Hf2ZrRu3Co3Al3 (Imm2)

This crystal was modelled from HfRuCoAl (F-43m) by replacing 33.3% of the Hf by Zr in an ordered pattern.

Structure relaxed by r2SCAN in a DFT program. Relaxed separately: the hybrid HSE06 and PBEsol.

Computing times, on virtual CPUs of a shared AMD EPYC server
Method | k-points | One run
r2SCAN | 7×7×7 | 4.2 min on 2 CPUs
PBEsol | 7×7×7 | 2.7 min on 1 CPU
r2SCAN+rVV10 | 7×7×7 | 2.3 min on 1 CPU
HSE06 | 7×7×7 | 4.1 min on 16 CPUs
HISS | 7×7×7 | 4.3 min on 16 CPUs
One run is the wall time to compute the 12-atom cell from scratch, at fixed geometry with those k-points, plus any analysis of its bands, orbitals and charges, which differs between methods.

The properties listed below are for a state with no moment on Co. The density of states is a broadened average over interpolated bands, and can be 20% or more from the value at the Fermi level itself.

The crystal is orthorhombic (Imm2). Its primitive cell in extended XYZ format, in Å:
12
Lattice="0 -3.0615 3.0615 -6.1243 0 0 -3.0622 -3.0641 -6.1256" pbc="T T T"
Al -6.125 -3.068 -0.006
Al -3.061 0 0
Al -3.063 -3.058 -3.058
Co -4.583 -1.531 1.531
Co -4.598 -4.589 -1.527
Co -1.536 -1.537 -1.537
Ru -7.652 -4.59 -1.529
Ru -4.59 -1.535 -1.535
Ru -1.538 -1.531 1.531
Zr -6.123 0 0
Hf -6.125 -3.063 -3.063
Hf -3.063 -3.062 -0.001

Property | Method and value
Band gap (eV) | r2SCAN gives 0.05, HSE06 gives 0.61, PBEsol gives 0.00
Formation energy (eV/atom) | r2SCAN gives −0.667, HSE06 gives −0.719, PBEsol gives −0.650
Volume per atom (Å³) | r2SCAN gives 14.36, HSE06 gives 14.28, PBEsol gives 14.16
Bulk modulus (GPa) | r2SCAN gives 200, PBEsol gives 201
Density of states within 0.4 eV of E_F (states/eV per atom) | PBEsol gives 0.26
Shear modulus (GPa) | r2SCAN gives 115, PBEsol gives 104

The r2SCAN gap is so narrow that the bands may be crossed or inverted. The hybrid HISS in a DFT program disagrees on the band gap, giving 0.90 eV.

At 0 K, PBEsol finds no imaginary vibration at the zone centre.